Relaxed structures: PdCuAsO

In PdCuAsO, every Pd atom was replaced by Ni or Pt. Each began in the structure of PdCuAsO, and the atoms and the lattice relaxed within its symmetry.

NiCuAsO (P4/nmm), relaxed in PBEsol (VASP):
{"group": "P4/nmm", "origin": 2, "cell": {"a": 3.764, "c": 8.516}, "sites": [["As", "2c", 0.25, 0.25, 0.8436], ["Cu", "2c", 0.25, 0.25, 0.5559], ["Ni", "2a", 0.25, 0.75, 0], ["O", "2b", 0.25, 0.75, 0.5]]}

PtCuAsO (P4/nmm), relaxed in PBEsol (VASP):
{"group": "P4/nmm", "origin": 2, "cell": {"a": 3.872, "c": 8.763}, "sites": [["As", "2c", 0.25, 0.25, 0.8188], ["Cu", "2c", 0.25, 0.25, 0.5399], ["O", "2b", 0.25, 0.75, 0.5], ["Pt", "2a", 0.25, 0.75, 0]]}

NiCuAsO (P4/nmm), held on the lattice of PdCuAsO, relaxed in r2SCAN (VASP):
{"group": "P4/nmm", "origin": 2, "cell": {"a": 3.917, "c": 8.606}, "sites": [["As", "2c", 0.25, 0.25, 0.855], ["Cu", "2c", 0.25, 0.25, 0.536], ["Ni", "2a", 0.25, 0.75, 0], ["O", "2b", 0.25, 0.75, 0.5]]}

NiCuAsO (P4/nmm), held on the lattice of PdCuAsO, relaxed in PBEsol (VASP):
{"group": "P4/nmm", "origin": 2, "cell": {"a": 3.885, "c": 8.613}, "sites": [["As", "2c", 0.25, 0.25, 0.8513], ["Cu", "2c", 0.25, 0.25, 0.5443], ["Ni", "2a", 0.25, 0.75, 0], ["O", "2b", 0.25, 0.75, 0.5]]}
